Sr2HgOsO6 (Fm-3m)

This crystal was derived from Sr2CdOsO6 (Fm-3m; itself made from Ba2NaOsO6 by substitution) by replacing Cd by Hg.

PBEsol: plane-wave DFT (VASP), gave the structure
MACE-MPA-0: machine-learned potential, relaxed for itself

Computing times, on virtual CPUs of a shared server
Method | k-points | One run
PBEsol (VASP) | 7×7×7 | 4.1 min on 1 CPU
SCAN (VASP) | 7×7×7 | 7.6 min on 2 CPUs
MACE-MPA-0 | n/a | under 1 s on 1 CPU
One run is the wall time to compute the 10-atom cell from scratch, at fixed geometry with those k-points, plus any analysis of its bands, orbitals and charges, which differs between methods.

A machine-learned potential finds that this structure, once disturbed, distorts and gains at least 154 meV per atom. The density of states is a broadened average over interpolated bands, and can be 20% or more from the value at the Fermi level itself. PBEsol often misses the gap of magnetic compounds like this one. The spins were started parallel, and another order may lie lower.

data_Sr2HgOsO6
_symmetry_space_group_name_H-M 'Fm-3m'
_symmetry_Int_Tables_number 225
_cell_length_a 8.299
_cell_length_b 8.299
_cell_length_c 8.299
_cell_angle_alpha 90
_cell_angle_beta 90
_cell_angle_gamma 90
loop_
_atom_site_label
_atom_site_fract_x
_atom_site_fract_y
_atom_site_fract_z
O1 0 0 0.2303
Sr1 0.25 0.25 0.25
Hg1 0 0 0.5
Os1 0 0 0

At 0 K, MACE-MPA-0 finds it unstable against strain.

Method | Formation energy (eV/atom) | Spin moment per atom (μB) | Volume per atom (Å³) | Density of states at E_F (states/eV per atom)
PBEsol | −1.599 | 0.20 | 14.29 | 0.44
MACE-MPA-0 | −1.684 | n/a | 14.91 | n/a

It has no band gap in PBEsol, and the states at the Fermi level are mainly Os d and O p.